Relaxed structures: MoRu4Ni3

In MoRu4Ni3, a fraction x of the Ru atoms was replaced by Cu. Every composition used one cell of 8 atoms with 4 of these sites, and the atoms and the lattice relaxed.

MoRu4Ni3 (Pmm2), relaxed in AM05 (VASP):
{"group": "Pmm2", "cell": {"a": 2.665, "b": 8.301, "c": 4.501}, "sites": [["Mo", "1b", 0, 0.5, 0.1646], ["Ni", "1a", 0, 0, 0.1558], ["Ni", "2g", 0, 0.2491, 0.8332], ["Ru", "1c", 0.5, 0, 0.6714], ["Ru", "1d", 0.5, 0.5, 0.6741], ["Ru", "2h", 0.5, 0.2451, 0.3338]]}

MoRu4Ni3 (Pmm2), relaxed in vdW-DF2 (VASP):
{"group": "Pmm2", "cell": {"a": 2.794, "b": 8.615, "c": 4.676}, "sites": [["Mo", "1b", 0, 0.5, 0.1643], ["Ni", "1a", 0, 0, 0.1569], ["Ni", "2g", 0, 0.2496, 0.832], ["Ru", "1c", 0.5, 0, 0.6737], ["Ru", "1d", 0.5, 0.5, 0.6776], ["Ru", "2h", 0.5, 0.2468, 0.3318]]}

MoRu4Ni3 (Pmm2), relaxed in r2SCAN+rVV10 (our DFT code):
{"group": "Pmm2", "cell": {"a": 2.69, "b": 8.326, "c": 4.505}, "sites": [["Mo", "1b", 0, 0.5, 0.165], ["Ni", "1a", 0, 0, 0.1576], ["Ni", "2g", 0, 0.2489, 0.8311], ["Ru", "1c", 0.5, 0, 0.6758], ["Ru", "1d", 0.5, 0.5, 0.6768], ["Ru", "2h", 0.5, 0.2449, 0.3313]]}

MoRu4Ni3 (Pmm2), relaxed in HSE06 (our DFT code):
{"group": "Pmm2", "cell": {"a": 2.7, "b": 8.297, "c": 4.477}, "sites": [["Mo", "1b", 0, 0.5, 0.1633], ["Ni", "1a", 0, 0, 0.1638], ["Ni", "2g", 0, 0.2495, 0.828], ["Ru", "1c", 0.5, 0, 0.6767], ["Ru", "1d", 0.5, 0.5, 0.6793], ["Ru", "2h", 0.5, 0.2474, 0.3304]]}

MoCuRu3Ni3 (Pmm2), relaxed in PBEsol (our DFT code):
{"group": "Pmm2", "cell": {"a": 2.651, "b": 8.211, "c": 4.561}, "sites": [["Cu", "1c", 0.5, 0, 0.6851], ["Mo", "1b", 0, 0.5, 0.1569], ["Ni", "1a", 0, 0, 0.1611], ["Ni", "2g", 0, 0.248, 0.8299], ["Ru", "1d", 0.5, 0.5, 0.6716], ["Ru", "2h", 0.5, 0.2464, 0.3328]]}

MoCuRu3Ni3 (Pmm2), relaxed in vdW-DF2 (VASP):
{"group": "Pmm2", "cell": {"a": 2.768, "b": 8.505, "c": 4.748}, "sites": [["Cu", "1c", 0.5, 0, 0.6886], ["Mo", "1b", 0, 0.5, 0.154], ["Ni", "1a", 0, 0, 0.1645], ["Ni", "2g", 0, 0.2487, 0.829], ["Ru", "1d", 0.5, 0.5, 0.6728], ["Ru", "2h", 0.5, 0.2492, 0.3311]]}

MoCuRu3Ni3 (Pmm2), relaxed in r2SCAN+rVV10 (our DFT code):
{"group": "Pmm2", "cell": {"a": 2.655, "b": 8.21, "c": 4.568}, "sites": [["Cu", "1c", 0.5, 0, 0.6867], ["Mo", "1b", 0, 0.5, 0.1566], ["Ni", "1a", 0, 0, 0.1603], ["Ni", "2g", 0, 0.2474, 0.8292], ["Ru", "1d", 0.5, 0.5, 0.6727], ["Ru", "2h", 0.5, 0.246, 0.3327]]}

MoCu2Ru2Ni3 (Pmm2), relaxed in PBEsol (our DFT code):
{"group": "Pmm2", "cell": {"a": 2.57, "b": 8.291, "c": 4.552}, "sites": [["Cu", "1c", 0.5, 0, 0.6878], ["Cu", "1d", 0.5, 0.5, 0.6672], ["Mo", "1b", 0, 0.5, 0.1595], ["Ni", "1a", 0, 0, 0.1624], ["Ni", "2g", 0, 0.2502, 0.8267], ["Ru", "2h", 0.5, 0.2439, 0.3349]]}

MoCu2Ru2Ni3 (Pmm2), relaxed in AM05 (VASP):
{"group": "Pmm2", "cell": {"a": 2.561, "b": 8.279, "c": 4.548}, "sites": [["Cu", "1c", 0.5, 0, 0.6869], ["Cu", "1d", 0.5, 0.5, 0.6673], ["Mo", "1b", 0, 0.5, 0.1601], ["Ni", "1a", 0, 0, 0.1629], ["Ni", "2g", 0, 0.2503, 0.8269], ["Ru", "2h", 0.5, 0.2442, 0.3345]]}

MoCu2Ru2Ni3 (Pmm2), relaxed in vdW-DF2 (VASP):
{"group": "Pmm2", "cell": {"a": 2.676, "b": 8.605, "c": 4.758}, "sites": [["Cu", "1c", 0.5, 0, 0.6913], ["Cu", "1d", 0.5, 0.5, 0.6677], ["Mo", "1b", 0, 0.5, 0.1585], ["Ni", "1a", 0, 0, 0.1653], ["Ni", "2g", 0, 0.251, 0.8254], ["Ru", "2h", 0.5, 0.246, 0.3332]]}

MoCu2Ru2Ni3 (Pmm2), relaxed in r2SCAN+rVV10 (our DFT code):
{"group": "Pmm2", "cell": {"a": 2.569, "b": 8.291, "c": 4.565}, "sites": [["Cu", "1c", 0.5, 0, 0.69], ["Cu", "1d", 0.5, 0.5, 0.6666], ["Mo", "1b", 0, 0.5, 0.1585], ["Ni", "1a", 0, 0, 0.1621], ["Ni", "2g", 0, 0.2502, 0.8261], ["Ru", "2h", 0.5, 0.2434, 0.3354]]}

MoCu2Ru2Ni3 (Pmm2), relaxed in HSE06 (our DFT code):
{"group": "Pmm2", "cell": {"a": 2.568, "b": 8.301, "c": 4.602}, "sites": [["Cu", "1c", 0.5, 0, 0.6889], ["Cu", "1d", 0.5, 0.5, 0.6672], ["Mo", "1b", 0, 0.5, 0.1588], ["Ni", "1a", 0, 0, 0.1678], ["Ni", "2g", 0, 0.2517, 0.8274], ["Ru", "2h", 0.5, 0.2473, 0.3312]]}

MoCu3RuNi3 (Pmm2), relaxed in PBEsol (our DFT code):
{"group": "Pmm2", "cell": {"a": 2.519, "b": 8.325, "c": 4.514}, "sites": [["Cu", "1d", 0.5, 0.5, 0.6369], ["Cu", "2h", 0.5, 0.2428, 0.3408], ["Mo", "1b", 0, 0.5, 0.1375], ["Ni", "1a", 0, 0, 0.1744], ["Ni", "2g", 0, 0.2517, 0.8411], ["Ru", "1c", 0.5, 0, 0.6873]]}

MoCu3RuNi3 (Pmm2), relaxed in vdW-DF2 (VASP):
{"group": "Pmm2", "cell": {"a": 2.612, "b": 8.686, "c": 4.738}, "sites": [["Cu", "1d", 0.5, 0.5, 0.6267], ["Cu", "2h", 0.5, 0.2422, 0.3431], ["Mo", "1b", 0, 0.5, 0.1274], ["Ni", "1a", 0, 0, 0.1765], ["Ni", "2g", 0, 0.2534, 0.8447], ["Ru", "1c", 0.5, 0, 0.6938]]}

MoCu3RuNi3 (Pmm2), relaxed in r2SCAN+rVV10 (our DFT code):
{"group": "Pmm2", "cell": {"a": 2.517, "b": 8.327, "c": 4.525}, "sites": [["Cu", "1d", 0.5, 0.5, 0.6333], ["Cu", "2h", 0.5, 0.242, 0.3419], ["Mo", "1b", 0, 0.5, 0.1345], ["Ni", "1a", 0, 0, 0.1746], ["Ni", "2g", 0, 0.2528, 0.8417], ["Ru", "1c", 0.5, 0, 0.6903]]}

MoCu4Ni3 (Pmm2), relaxed in PBEsol (our DFT code):
{"group": "Pmm2", "cell": {"a": 2.502, "b": 8.235, "c": 4.486}, "sites": [["Cu", "1c", 0.5, 0, 0.6733], ["Cu", "1d", 0.5, 0.5, 0.6371], ["Cu", "2h", 0.5, 0.2391, 0.3483], ["Mo", "1b", 0, 0.5, 0.1369], ["Ni", "1a", 0, 0, 0.1595], ["Ni", "2g", 0, 0.2506, 0.8483]]}

MoCu4Ni3 (Pmm2), relaxed in vdW-DF2 (VASP):
{"group": "Pmm2", "cell": {"a": 2.602, "b": 8.6, "c": 4.723}, "sites": [["Cu", "1c", 0.5, 0, 0.6746], ["Cu", "1d", 0.5, 0.5, 0.629], ["Cu", "2h", 0.5, 0.2388, 0.3505], ["Mo", "1b", 0, 0.5, 0.1289], ["Ni", "1a", 0, 0, 0.1578], ["Ni", "2g", 0, 0.2521, 0.8543]]}

MoCu4Ni3 (Pmm2), relaxed in r2SCAN+rVV10 (our DFT code):
{"group": "Pmm2", "cell": {"a": 2.498, "b": 8.234, "c": 4.496}, "sites": [["Cu", "1c", 0.5, 0, 0.673], ["Cu", "1d", 0.5, 0.5, 0.6351], ["Cu", "2h", 0.5, 0.2384, 0.35], ["Mo", "1b", 0, 0.5, 0.135], ["Ni", "1a", 0, 0, 0.1583], ["Ni", "2g", 0, 0.2504, 0.8493]]}
